Crystal record: ScPt2Sn (Cmcm)

This crystal was built from ScPt2Si (Cmcm) by replacing Si by Ge, then replacing Ge by Sn.

How was it computed?
r2SCAN: meta-GGA DFT (our DFT code), gave the structure
HSE06: hybrid DFT (our DFT code), relaxed for itself
PBEsol: plane-wave DFT (our DFT code), relaxed for itself

Computing times, on virtual CPUs of a shared AMD EPYC server
Method | k-points | One run
r2SCAN (our DFT code) | 11×11×5 | 1.7 min on 1 CPU
r2SCAN (VASP) | 11×11×5 | not given
PBEsol (our DFT code) | 11×11×5 | 58 s on 1 CPU
mBEEF (VASP) | 11×11×5 | not given
r2SCAN (our DFT code, second run) | 11×11×5 | 67 s on 1 CPU
HSE03 (our DFT code) | 9×9×4 | 66 s on 8 CPUs
HSE06 (our DFT code) | 9×9×4 | 55 s on 8 CPUs
One run is the wall time to compute the 8-atom cell from scratch, at fixed geometry with those k-points, plus any analysis of its bands, orbitals and charges, which differs between methods.

The cell's proportions changed by 28% as it relaxed. HSE06 tends to make a metal's bands too wide and its moments too large, so a GGA is often nearer to measurement. The density of states is a broadened average over interpolated bands, and can be 20% or more from the value at the Fermi level itself.

Where are the atoms?
{"space_group": "Cmcm (No. 63)", "abc_angstrom": [3.452, 12.054, 7.148], "angles": [90, 90, 90], "sites": [["Sn", "4c", 0, 0.2469, 0.25], ["Sc", "4c", 0, 0.0253, 0.75], ["Pt", "8f", 0, 0.6134, 0.0499]]}

What does the calculation predict?
Formation energy (eV/atom): r2SCAN gives −1.002, HSE06 gives −1.104, PBEsol gives −0.947
Volume per atom (Å³): r2SCAN gives 18.59, HSE06 gives 18.48, PBEsol gives 18.20
Bulk modulus (GPa): PBEsol gives 144
Density of states at E_F (states/eV per atom): r2SCAN gives 0.37, HSE06 gives 0.25, PBEsol gives 0.41
Shear modulus (GPa): PBEsol gives 46
Debye temperature from elasticity (K): PBEsol gives 244

It has no band gap in r2SCAN. It has none in HSE03 or HSE06 either. With 14×14×7 k-points in place of 11×11×5, r2SCAN gives a density of states at E_F of 0.33 states/eV per atom. The machine-learned potential MACE-MPA-0 disagrees on the bulk modulus, giving 106 GPa.

What is known of its stability?
At 0 K, PBEsol finds no imaginary vibration at the zone centre, though the machine-learned potential MACE-MPA-0 finds a vibration that is very soft or unstable.